Relaxed structures from a DFT study of Zn on As's site in As2Te3 (C2/m)

They can include metastable forms and reference structures, such as a clean host or a free molecule. Learned potentials proposed many of the starting structures, and made any amorphous part.

A periodic cell (As19Te30Zn, charge -1), relaxed in r2SCAN+rVV10 with forces of up to 0.14 eV/Å left:
50
Lattice="-0.8559 0 9.9521 7.3066 -10.0542 0.0239 7.3066 10.0542 0.0239" pbc="T T T"
Te 5.339 -1.996 0.344
Te 5.333 2.036 0.33
Te 5.397 5.98 0.327
Te 5.398 -5.974 0.37
Te 12.774 -0.017 0.38
As 10.162 -4.005 1.407
As 2.841 2.036 1.441
As 10.153 4.082 1.395
As 10.252 0.016 1.472
As 2.879 -1.929 1.574
Te 7.509 -3.918 2.758
Te 7.617 0.013 2.774
Te 7.503 4.008 2.782
Te 7.404 -7.987 2.923
Te 7.494 8.101 3.05
Te 3.905 0.001 3.278
Te 3.661 -4.025 3.42
Te 11.091 -2.024 3.37
Te 11.06 2.027 3.407
Te 3.625 4.037 3.391
Zn 1.497 0.192 4.107
As 8.437 -5.949 4.247
As 8.632 -1.986 4.267
As 8.598 2.032 4.251
As 8.481 5.999 4.306
As 5.203 -2.027 5.706
As 5.112 1.981 5.667
As 5.242 6.018 5.741
As 5.308 -6.014 5.797
As 12.553 0.007 5.79
Te 2.594 1.945 6.513
Te 10.078 -3.991 6.584
Te 2.708 -2.006 6.575
Te 10.131 3.989 6.603
Te 10.105 0.006 6.658
Te 6.206 0.016 7.135
Te 6.207 3.932 7.165
Te 6.267 8.023 7.237
Te 6.314 -8.06 7.259
Te 6.271 -3.961 7.252
As 3.529 -3.984 8.564
As 10.89 -1.984 8.574
As 3.495 -0.019 8.576
As 3.555 4.032 8.568
As 10.935 2.042 8.656
Te 8.368 -6.015 9.649
Te 8.374 -1.967 9.625
Te 8.357 6.018 9.637
Te 1.03 -0.016 9.657
Te 8.405 2.007 9.653

A periodic cell (As19Te30Zn, charge +1), relaxed in r2SCAN+rVV10:
50
Lattice="-0.8559 0 9.9521 7.3066 -10.0542 0.0239 7.3066 10.0542 0.0239" pbc="T T T"
Te 5.446 -5.965 0.372
Te 5.341 -1.432 0.376
Te 5.343 1.437 0.384
Te 5.451 5.956 0.376
Te 12.744 -0.001 0.538
As 2.767 -1.891 1.406
As 2.764 1.895 1.4
As 10.245 -4.01 1.487
As 10.192 -0.001 1.483
As 10.24 4.01 1.477
Te 7.514 -3.987 2.711
Te 7.511 3.982 2.71
Te 7.421 -7.967 2.767
Te 7.464 -0.002 2.811
Te 7.424 7.964 2.768
Te 3.725 -4.007 3.309
Te 3.719 3.997 3.309
Te 3.424 -0.003 3.43
Te 10.98 -2.045 3.524
Te 10.979 2.037 3.525
As 8.561 -6.039 4.247
As 0.953 -0.001 4.237
As 8.564 6.029 4.245
As 8.472 -2.033 4.27
As 8.47 2.03 4.27
As 5.182 -2.074 5.573
As 5.188 2.069 5.581
As 5.449 -6.037 5.782
As 5.457 6.032 5.788
As 12.754 -0.002 5.899
Te 2.674 -2.083 6.469
Te 2.675 2.074 6.467
Te 10.236 -4.02 6.674
Te 10.261 -0.007 6.698
Te 10.232 4.006 6.67
Te 5.998 -0.002 7.075
Te 6.34 -3.924 7.155
Te 6.346 3.92 7.163
Te 6.433 -8.004 7.336
Te 6.439 7.999 7.336
Zn 3.094 -0.002 8.131
As 3.496 -4.16 8.46
As 3.504 4.156 8.472
As 11.01 -1.96 8.708
As 11.011 1.953 8.71
Te 8.366 -5.956 9.62
Te 8.358 5.945 9.612
Te 8.472 -1.968 9.662
Te 0.859 -0.003 9.658
Te 8.471 1.954 9.664

A periodic cell (As19Te30Zn, charge +1), relaxed in r2SCAN+rVV10:
50
Lattice="-0.8559 0 9.9521 7.3066 -10.0542 0.0239 7.3066 10.0542 0.0239" pbc="T T T"
Te 5.326 -6.108 0.425
Te 5.337 6.105 0.365
Te 5.656 -2.25 0.52
Te 12.696 -0.022 0.512
Te 5.585 2.232 0.516
As 10.039 3.865 1.33
As 3.112 -1.951 1.416
As 10.081 -3.957 1.487
As 10.153 -0.033 1.466
As 2.958 2.098 1.458
Te 7.142 3.73 2.439
Te 7.314 -0.175 2.588
Te 7.567 -8.016 2.826
Te 7.471 -4.128 2.812
Te 7.669 8.05 2.889
Te 10.871 -1.979 3.444
Te 3.802 0.036 3.38
Te 3.938 -4.017 3.455
Te 10.679 2.024 3.519
Te 3.7 4.095 3.456
As 8.124 1.892 4.088
As 8.329 -2.052 4.205
As 1.322 0.078 4.277
As 8.597 -6.188 4.489
As 8.84 6.367 4.562
As 5.047 -2.184 5.423
As 4.94 2.128 5.588
As 5.275 -6.065 5.7
As 5.281 6.087 5.726
As 12.74 -0.008 5.829
Te 2.552 -2.079 6.428
Te 2.472 2.089 6.501
Te 10.225 0.024 6.592
Te 10.092 -3.932 6.669
Te 10.13 3.958 6.684
Te 5.914 0.029 7.035
Te 6.231 -4.002 7.052
Te 6.179 4.029 7.112
Te 6.346 -8.046 7.311
Te 6.33 8.037 7.33
As 3.496 4.278 8.537
As 3.572 -4.245 8.573
As 10.891 -1.92 8.619
As 10.983 1.919 8.615
Zn 4.33 -0.163 9.036
Te 1.756 0.078 9.457
Te 8.414 1.951 9.546
Te 8.365 -1.951 9.604
Te 8.404 6.045 9.635
Te 8.348 -5.974 9.694

A periodic cell (As39Te60Zn, charge +1), relaxed in r2SCAN+rVV10:
100
Lattice="-14.6132 0 -0.0479 -6.4507 10.0542 -9.9761 -6.4507 -10.0542 -9.9761" pbc="T T T"
Te -14.797 0 -19.604
As -17.341 0.03 -18.519
Te -19.926 0.025 -17.065
Te -12.595 2.078 -17.053
Te -12.603 -1.961 -17.011
Te -23.686 0.02 -16.708
Te -16.405 -1.984 -16.616
Te -16.386 2.016 -16.637
As -18.85 -1.994 -15.581
As -18.81 2.046 -15.553
As -11.477 0.142 -15.537
As -11.433 3.968 -15.471
As -11.418 -3.707 -15.356
As -22.488 -2.192 -14.666
As -22.449 2.038 -14.48
As -15.038 -4.02 -14.356
As -15.018 -0.004 -14.374
As -15.049 4.049 -14.389
Te -10.309 -2.042 -13.526
Te -10.284 2.026 -13.494
Te -17.475 0.002 -13.366
Te -17.497 4.018 -13.383
Te -10.235 -6.077 -13.293
Te -17.49 -3.995 -13.344
Te -10.202 6.021 -13.308
Te -21.329 -4.072 -13.045
Te -13.994 -6.028 -12.857
Te -21.544 -0.02 -12.895
Te -13.966 2.009 -12.854
Te -21.31 4.011 -12.944
Te -13.993 6.035 -12.862
Te -13.937 -1.996 -12.843
As -16.559 1.99 -11.475
As -9.326 -8.076 -11.396
As -16.592 -6.029 -11.418
As -9.291 -4.191 -11.408
As -16.574 -2.057 -11.406
As -9.336 4.199 -11.401
As -16.631 6.058 -11.417
As -9.336 8.138 -11.394
Zn -8.725 -0.169 -10.966
Te -19.129 1.954 -10.457
Te -19.153 -6.018 -10.373
Te -19.116 -2.031 -10.399
Te -11.299 0.093 -10.431
Te -19.187 6.04 -10.417
Te -11.861 -8.034 -10.3
Te -11.797 -3.991 -10.309
Te -11.833 4.042 -10.271
Te -11.872 8.073 -10.314
Te -15.639 -8.04 -9.698
Te -8.334 -6.078 -9.695
Te -15.629 -4.028 -9.669
Te -15.61 0.005 -9.672
Te -15.731 4.025 -9.656
Te -8.366 6.09 -9.677
Te -15.665 8.052 -9.69
Te -8.169 -2.232 -9.504
Te -8.157 2.186 -9.418
As -18.302 3.93 -8.759
As -18.137 -0.052 -8.656
As -18.19 -8.014 -8.639
As -10.892 -6.037 -8.563
As -18.206 -4.044 -8.603
As -10.735 -1.998 -8.591
As -10.917 6.112 -8.576
As -18.225 8.088 -8.616
As -10.79 2.09 -8.463
Te -6.547 3.671 -7.476
Te -6.293 -0.186 -7.3
Te -13.449 -1.978 -7.156
Te -13.439 -6.017 -7.128
Te -6.16 -4.11 -7.128
Te -13.473 2.018 -7.142
Te -13.501 6.07 -7.138
Te -17.207 -6.023 -6.697
Te -17.31 -2.023 -6.667
Te -17.444 2.003 -6.683
Te -9.93 -4.026 -6.612
Te -9.932 0.019 -6.57
Te -17.232 6.032 -6.612
Te -10.013 4.093 -6.529
As -5.368 1.879 -5.846
As -5.199 -2.069 -5.701
As -12.386 -3.969 -5.62
As -12.407 0.008 -5.61
As -12.48 4.042 -5.582
As -15.995 -0.01 -4.453
As -15.972 3.936 -4.46
As -15.916 -4.013 -4.437
As -8.646 -2.01 -4.416
As -8.672 2.03 -4.416
Te -11.091 -2.009 -3.391
Te -3.821 0.003 -3.366
Te -11.108 2.034 -3.367
Te -14.879 -1.977 -2.931
Te -7.586 0.013 -2.899
Te -14.879 1.962 -2.926
As -10.159 0.013 -1.453
Te -12.713 0.003 -0.357

A periodic cell (As19Te30Zn, charge -1), relaxed in r2SCAN+rVV10:
50
Lattice="-0.8559 0 9.9521 7.3066 -10.0542 0.0239 7.3066 10.0542 0.0239" pbc="T T T"
Te 5.346 -6.065 0.348
Te 5.35 6.081 0.349
Te 5.532 -2.18 0.366
Te 5.531 2.188 0.361
Te 12.642 0.01 0.498
As 2.971 -2.017 1.324
As 2.969 2.026 1.323
As 10.05 -3.957 1.437
As 10.057 0.01 1.397
As 10.046 3.98 1.437
Te 7.301 0.007 2.503
Te 7.457 -4.1 2.734
Te 7.449 4.114 2.736
Te 7.604 -8.027 2.869
Te 7.605 8.042 2.87
Te 3.801 -4.086 3.343
Te 3.812 0.003 3.311
Te 10.762 -1.957 3.405
Te 10.766 1.973 3.401
Te 3.809 4.1 3.351
As 8.227 -1.98 4.102
As 8.231 1.995 4.098
As 1.357 0.009 4.277
As 8.731 -6.207 4.482
As 8.726 6.22 4.478
As 4.946 2.122 5.45
As 4.953 -2.096 5.462
As 5.282 -6.092 5.739
As 5.273 6.098 5.734
As 12.74 0.005 5.888
Te 2.51 2.095 6.45
Te 2.513 -2.087 6.45
Te 10.101 -3.918 6.617
Te 10.225 0.008 6.554
Te 10.109 3.934 6.614
Te 5.792 0.007 7.006
Te 6.179 3.984 7.049
Te 6.181 -3.972 7.053
Te 6.349 -8.024 7.366
Te 6.342 8.027 7.36
As 3.559 -4.178 8.525
As 3.56 4.195 8.53
As 10.877 -1.946 8.636
As 10.879 1.961 8.633
Zn 4.09 0.002 8.98
Te 1.459 0.006 9.469
Te 8.325 2.002 9.544
Te 8.358 -6.005 9.63
Te 8.322 -1.989 9.55
Te 8.355 6.02 9.622

A periodic cell (As39Te60Zn, charge -1), relaxed in r2SCAN+rVV10:
100
Lattice="-14.6132 0 -0.0479 -6.4507 10.0542 -9.9761 -6.4507 -10.0542 -9.9761" pbc="T T T"
Te -14.817 0.006 -19.633
As -17.358 0.015 -18.576
Te -19.961 0.01 -17.114
Te -12.612 -2.016 -17.018
Te -12.615 2.036 -17.018
Te -16.432 -2.009 -16.661
Te -23.722 -0.001 -16.676
Te -16.436 2.01 -16.662
As -18.861 -2.006 -15.62
As -18.87 2.034 -15.627
As -11.518 0.009 -15.526
As -11.461 -3.943 -15.437
As -11.465 3.971 -15.45
As -22.459 -2.05 -14.521
As -22.475 2.043 -14.531
As -15.123 -4.045 -14.405
As -15.103 -0.012 -14.373
As -15.11 4.014 -14.388
Te -10.26 -2.035 -13.456
Te -10.25 -6.064 -13.37
Te -17.557 -4.022 -13.381
Te -17.555 -0.003 -13.389
Te -10.267 2.033 -13.445
Te -17.547 4.021 -13.377
Te -10.237 6.068 -13.364
Te -21.341 -4.037 -12.963
Te -21.332 4.015 -12.969
Te -14.048 -6.043 -12.896
Te -14.037 -2.019 -12.873
Te -21.543 -0.006 -12.915
Te -14.029 1.994 -12.865
Te -14.039 6.023 -12.888
As -9.333 -8.071 -11.419
As -16.653 -6.037 -11.418
As -9.307 -4.054 -11.412
As -16.658 -2.033 -11.437
As -16.656 2.007 -11.429
As -9.305 4.033 -11.409
As -16.649 6.007 -11.412
As -9.333 8.051 -11.411
Zn -8.988 0 -11.07
Te -19.201 -6.047 -10.356
Te -19.205 -2.011 -10.391
Te -11.65 0.004 -10.424
Te -19.201 2.013 -10.388
Te -11.851 4.014 -10.35
Te -19.199 6.042 -10.352
Te -11.872 -8.046 -10.343
Te -11.858 -4.01 -10.349
Te -11.87 8.043 -10.342
Te -15.684 -8.049 -9.719
Te -8.362 -6.042 -9.707
Te -15.694 -4.022 -9.707
Te -15.68 -0.004 -9.704
Te -15.693 4.014 -9.702
Te -8.354 6.043 -9.703
Te -15.682 8.046 -9.715
Te -8.3 -2.133 -9.633
Te -8.3 2.13 -9.633
As -18.235 -8.025 -8.613
As -10.906 -6.02 -8.617
As -18.283 -3.987 -8.62
As -10.869 -1.992 -8.641
As -18.226 0.015 -8.643
As -10.874 2.005 -8.646
As -18.289 4.009 -8.609
As -10.901 6.042 -8.611
As -18.237 8.041 -8.613
Te -13.503 -6.021 -7.177
Te -13.498 -1.995 -7.178
Te -6.249 0.003 -7.18
Te -13.492 2.01 -7.175
Te -13.495 6.04 -7.164
Te -6.202 -4.045 -7.09
Te -6.196 4.058 -7.087
Te -17.258 -6.01 -6.689
Te -9.986 -4.028 -6.659
Te -17.343 -2 -6.72
Te -9.955 -0.002 -6.676
Te -17.339 1.996 -6.719
Te -9.975 4.028 -6.657
Te -17.265 6.006 -6.693
As -12.433 -3.993 -5.664
As -5.183 -2.005 -5.663
As -12.4 0.008 -5.666
As -5.179 2.023 -5.658
As -12.42 4.012 -5.659
As -15.954 -4.01 -4.445
As -8.691 -2.027 -4.429
As -15.958 -0.011 -4.426
As -8.689 1.997 -4.433
As -15.967 3.993 -4.449
Te -11.124 -2.014 -3.411
Te -3.785 0 -3.383
Te -11.123 2.006 -3.414
Te -14.876 -2.004 -2.92
Te -7.61 -0.012 -2.919
Te -14.881 1.992 -2.923
As -10.203 -0.016 -1.461
Te -12.739 0 -0.352

A periodic cell (As39Te60Zn, charge +1), relaxed in r2SCAN+rVV10:
100
Lattice="-14.6132 0 -0.0479 -6.4507 10.0542 -9.9761 -6.4507 -10.0542 -9.9761" pbc="T T T"
Te -14.841 0.003 -19.641
As -17.429 0.018 -18.565
Te -12.726 -2.018 -17.157
Te -19.978 0.011 -17.158
Te -12.727 2.035 -17.156
Te -23.817 0.004 -16.753
Te -16.485 -2.027 -16.666
Te -16.481 2.031 -16.672
As -11.687 -4.029 -15.683
As -11.693 4.055 -15.695
As -18.914 -2.003 -15.624
As -11.613 0.011 -15.627
As -18.909 2.028 -15.625
As -22.441 -2.012 -14.494
As -22.427 1.986 -14.493
As -15.175 -4.038 -14.419
As -15.137 -0.005 -14.413
As -15.155 4.024 -14.414
Te -10.306 -2.009 -13.487
Te -10.31 2.024 -13.507
Te -17.611 -4.01 -13.389
Te -17.595 0.003 -13.439
Te -17.596 4.02 -13.404
Te -10.259 -5.992 -13.315
Te -10.246 5.983 -13.3
Te -21.376 -3.99 -12.953
Te -21.36 -0.01 -13.042
Te -21.348 3.963 -12.953
Te -14.084 -6.03 -12.888
Te -14.084 -2.018 -12.9
Te -14.077 2.006 -12.898
Te -14.083 6.028 -12.881
Zn -10.064 0.011 -11.739
As -9.475 -4.122 -11.516
As -16.708 -2.019 -11.462
As -16.701 2.002 -11.462
As -9.483 4.116 -11.516
As -9.357 -8.088 -11.363
As -16.69 -6.031 -11.44
As -16.69 6.021 -11.44
As -9.348 8.065 -11.347
Te -19.243 -5.987 -10.386
Te -11.948 -3.999 -10.357
Te -19.263 -1.965 -10.382
Te -19.255 1.985 -10.378
Te -11.945 4.007 -10.359
Te -19.239 5.986 -10.376
Te -11.906 -8.027 -10.319
Te -11.9 8.024 -10.313
Te -12.233 0.002 -10.236
Te -8.502 1.377 -9.802
Te -15.731 -8.029 -9.709
Te -8.415 -5.965 -9.7
Te -15.732 -3.996 -9.721
Te -8.493 -1.484 -9.744
Te -15.791 0.002 -9.696
Te -15.722 4.001 -9.736
Te -8.411 5.969 -9.686
Te -15.729 8.033 -9.71
As -18.287 -8.023 -8.659
As -18.292 0.011 -8.679
As -18.284 8.052 -8.657
As -10.945 -5.983 -8.584
As -18.274 -4.004 -8.65
As -11.048 -1.898 -8.61
As -11.036 1.898 -8.61
As -18.263 4.024 -8.649
As -10.944 6.012 -8.574
Te -13.543 -6.002 -7.154
Te -6.306 -3.95 -7.218
Te -6.283 3.965 -7.208
Te -13.54 6.023 -7.158
Te -13.6 -2.024 -7.123
Te -6.331 0.014 -7.076
Te -13.579 2.046 -7.14
Te -17.399 -6.005 -6.752
Te -10.015 -3.977 -6.689
Te -10.011 3.981 -6.672
Te -17.396 6.019 -6.739
Te -17.379 -2.017 -6.622
Te -10.179 -0.003 -6.62
Te -17.362 2.011 -6.627
As -5.242 -1.995 -5.653
As -12.444 -4.014 -5.639
As -12.593 0.01 -5.59
As -5.217 2.012 -5.647
As -12.444 4.032 -5.641
As -15.979 4.006 -4.462
As -15.956 -4.046 -4.446
As -8.704 -2.016 -4.381
As -16.017 -0.022 -4.434
As -8.709 2.007 -4.385
Te -11.158 -2.001 -3.391
Te -11.156 2.023 -3.385
Te -3.831 -0.008 -3.325
Te -14.902 -2.039 -2.941
Te -7.634 -0.002 -2.871
Te -14.914 2.014 -2.946
As -10.243 -0.006 -1.45
Te -12.798 0.002 -0.413

A periodic cell (As19Te30Zn, charge +1), relaxed in HSE06:
50
Lattice="-0.8559 0 9.9521 7.3066 -10.0542 0.0239 7.3066 10.0542 0.0239" pbc="T T T"
Te 5.292 -6.117 0.431
Te 5.312 6.104 0.374
Te 5.652 -2.265 0.513
Te 12.667 -0.024 0.501
Te 5.587 2.236 0.545
As 10.036 3.837 1.314
As 3.142 -1.917 1.404
As 10.067 -3.965 1.504
As 10.155 -0.057 1.477
As 2.991 2.116 1.486
Te 7.125 3.66 2.384
Te 7.343 -0.196 2.565
Te 7.493 -4.127 2.824
Te 7.61 -8.007 2.852
Te 7.703 8.084 2.902
Te 10.846 -1.972 3.448
Te 3.824 0.053 3.378
Te 3.936 -4.007 3.478
Te 10.651 2.023 3.501
Te 3.693 4.118 3.459
As 8.117 1.851 4.052
As 8.326 -2.054 4.197
As 1.362 0.087 4.281
As 8.624 -6.185 4.521
As 8.855 6.391 4.566
As 5.044 -2.216 5.374
As 4.951 2.147 5.616
As 5.235 -6.082 5.695
As 5.244 6.097 5.743
As 12.713 -0.006 5.835
Te 2.587 -2.071 6.396
Te 2.488 2.109 6.484
Te 10.217 0.021 6.608
Te 10.073 -3.931 6.686
Te 10.117 3.955 6.7
Te 6.215 -4.019 6.994
Te 5.893 0.059 7.018
Te 6.157 4.056 7.115
Te 6.328 -8.041 7.274
Te 6.325 8.038 7.292
As 3.572 -4.271 8.587
As 10.888 -1.915 8.636
As 10.964 1.908 8.598
As 3.489 4.316 8.554
Zn 4.312 -0.208 8.998
Te 1.77 0.103 9.495
Te 8.385 -1.952 9.629
Te 8.433 1.938 9.556
Te 8.37 -5.97 9.727
Te 8.443 6.045 9.651

A periodic cell (As19Te30Zn, charge -1), relaxed in HSE06:
50
Lattice="-0.8559 0 9.9521 7.3066 -10.0542 0.0239 7.3066 10.0542 0.0239" pbc="T T T"
Te 5.345 -6.089 0.357
Te 5.529 -2.2 0.393
Te 5.527 2.2 0.396
Te 5.346 6.091 0.362
Te 12.629 0 0.488
As 2.998 -2.024 1.349
As 10.093 0.001 1.427
As 2.997 2.021 1.351
As 10.047 -3.956 1.474
As 10.049 3.956 1.47
Te 7.341 0 2.538
Te 7.506 -4.109 2.759
Te 7.507 4.109 2.759
Te 7.653 -8.04 2.889
Te 7.654 8.036 2.889
Te 3.836 -0.002 3.333
Te 3.805 -4.088 3.373
Te 10.777 -1.962 3.427
Te 10.779 1.961 3.424
Te 3.803 4.086 3.374
As 8.262 -1.986 4.1
As 8.264 1.987 4.1
As 1.392 -0.002 4.274
As 8.762 -6.231 4.503
As 8.764 6.226 4.501
As 4.961 -2.103 5.505
As 4.96 2.107 5.504
As 5.247 -6.081 5.749
As 5.247 6.079 5.751
As 12.723 -0.003 5.884
Te 2.535 -2.098 6.458
Te 2.533 2.097 6.458
Te 10.235 -0.002 6.582
Te 10.107 -3.939 6.652
Te 10.109 3.936 6.651
Te 5.774 0.001 7.044
Te 6.172 -3.987 7.069
Te 6.171 3.984 7.071
Te 6.321 -8.022 7.331
Te 6.323 8.018 7.331
As 3.581 -4.201 8.59
As 10.879 -1.962 8.637
As 10.879 1.959 8.634
As 3.58 4.202 8.597
Zn 4.076 0.001 9.036
Te 1.468 -0.002 9.524
Te 8.359 -2.001 9.59
Te 8.359 1.998 9.59
Te 8.395 -6.016 9.675
Te 8.396 6.014 9.671

A periodic cell (As19Te30Zn, charge +1), relaxed in DD-RSH-CAM:
50
Lattice="-0.8559 0 9.9521 7.3066 -10.0542 0.0239 7.3066 10.0542 0.0239" pbc="T T T"
Te 5.313 -6.11 0.425
Te 5.326 6.103 0.361
Te 5.666 -2.29 0.537
Te 12.684 -0.022 0.511
Te 5.584 2.272 0.541
As 10.038 3.86 1.326
As 3.122 -1.949 1.416
As 10.074 -3.956 1.492
As 10.152 -0.039 1.475
As 2.959 2.116 1.477
Te 7.152 3.716 2.416
Te 7.331 -0.184 2.564
Te 7.59 -8.014 2.831
Te 7.486 -4.129 2.816
Te 7.693 8.062 2.891
Te 3.828 0.045 3.38
Te 3.946 -4.025 3.461
Te 10.859 -1.978 3.455
Te 10.662 2.028 3.517
Te 3.705 4.104 3.459
As 8.118 1.87 4.07
As 8.331 -2.05 4.207
As 1.355 0.079 4.286
As 8.611 -6.18 4.504
As 8.856 6.359 4.56
As 5.038 -2.184 5.396
As 4.937 2.134 5.576
As 5.256 -6.062 5.686
As 5.255 6.083 5.723
As 12.742 -0.007 5.832
Te 2.551 -2.082 6.413
Te 2.47 2.091 6.491
Te 10.234 0.021 6.59
Te 10.077 -3.934 6.673
Te 10.128 3.961 6.691
Te 6.212 -3.998 7.035
Te 5.929 0.044 6.983
Te 6.152 4.031 7.117
Te 6.332 -8.03 7.295
Te 6.319 8.018 7.314
As 3.497 4.285 8.544
As 3.583 -4.247 8.582
As 10.891 -1.918 8.619
As 10.976 1.92 8.61
Zn 4.327 -0.179 9.02
Te 1.725 0.084 9.499
Te 8.367 -1.952 9.633
Te 8.419 1.945 9.563
Te 8.415 6.045 9.645
Te 8.346 -5.976 9.712

A periodic cell (As19Te30Zn, charge -1), relaxed in DD-RSH-CAM:
50
Lattice="-0.8559 0 9.9521 7.3066 -10.0542 0.0239 7.3066 10.0542 0.0239" pbc="T T T"
Te 5.357 -6.089 0.366
Te 5.549 -2.225 0.41
Te 5.548 2.225 0.414
Te 5.357 6.091 0.37
Te 12.644 0.001 0.502
As 2.988 -2.032 1.355
As 10.08 0 1.425
As 2.987 2.03 1.356
As 10.054 -3.963 1.463
As 10.056 3.962 1.459
Te 7.339 0.001 2.535
Te 7.492 -4.115 2.755
Te 7.492 4.115 2.755
Te 7.647 -8.034 2.884
Te 7.648 8.03 2.884
Te 3.849 -0.001 3.342
Te 3.818 -4.086 3.384
Te 10.775 -1.969 3.43
Te 10.777 1.967 3.427
Te 3.816 4.085 3.384
As 8.257 -1.992 4.124
As 8.259 1.994 4.123
As 1.393 -0.001 4.293
As 8.754 -6.209 4.503
As 8.755 6.204 4.502
As 4.959 -2.098 5.485
As 4.956 2.103 5.484
As 5.25 -6.074 5.735
As 5.251 6.072 5.737
As 12.741 -0.003 5.888
Te 2.53 -2.089 6.473
Te 2.528 2.087 6.473
Te 10.1 -3.938 6.64
Te 10.236 -0.002 6.569
Te 10.101 3.935 6.638
Te 5.831 0.001 7.006
Te 6.175 -3.981 7.077
Te 6.173 3.978 7.08
Te 6.323 -8.011 7.345
Te 6.326 8.006 7.345
As 3.586 -4.193 8.573
As 10.889 -1.958 8.638
As 10.889 1.955 8.635
As 3.585 4.194 8.58
Zn 4.077 0.001 9.013
Te 1.427 -0.002 9.534
Te 8.341 -2.007 9.589
Te 8.34 2.003 9.59
Te 8.376 -6.018 9.665
Te 8.377 6.015 9.661
